Cd3BiO8 (R-3m)

Cd3BiO8 was built from Mn3BiO8 (R-3m) by replacing Mn by Cd.

We optimised the atoms and lattice with plane-wave PBE in VASP, keeping the symmetry. For comparison we relaxed it with the machine-learned potential MACE-MPA-0.

Computing times, on virtual CPUs of a shared server
Method | k-points | One run
PBE (VASP) | 7×7×7 | 2 min on 8 CPUs
r2SCAN (VASP) | 7×7×7 | 5 min on 8 CPUs
MACE-MPA-0 | n/a | under 1 s on 1 CPU
One run is the wall time to compute the 12-atom cell from scratch, at fixed geometry with those k-points, plus any analysis of its bands, orbitals and charges, which differs between methods.

The density of states is a broadened average over interpolated bands, and can be 20% or more from the value at the Fermi level itself. The orbitals' densities at the program's own Fermi level add up to more than the PBE density of states. Two such values in three are over 10% too low, and some by half.

The crystal is trigonal (R-3m). Its primitive cell in POSCAR format:
Cd3BiO8
1.0
3.3951 1.9602 5.4151
-3.3951 1.9602 5.4151
0 -3.9203 5.4151
O Cd Bi
8 3 1
Direct
0.2991 0.7255 0.7255
0.7255 0.2991 0.7255
0.2729 0.2729 0.2729
0.7255 0.7255 0.2991
0.2745 0.2745 0.7009
0.7271 0.7271 0.7271
0.2745 0.7009 0.2745
0.7009 0.2745 0.2745
0.5 0 0.5
0 0.5 0.5
0.5 0.5 0
0.5 0.5 0.5

Property | Method and value
Formation energy (eV/atom) | PBE gives −0.196
Volume per atom (Å³) | PBE gives 18.02, MACE-MPA-0 gives 18.76
Bulk modulus (GPa) | MACE-MPA-0 gives 25
Density of states within 0.4 eV of E_F (states/eV per atom) | PBE gives 1.30

It has no band gap in PBE, and the states at the Fermi level are mainly O p.

At 0 K, MACE-MPA-0 finds no imaginary vibration at the zone centre.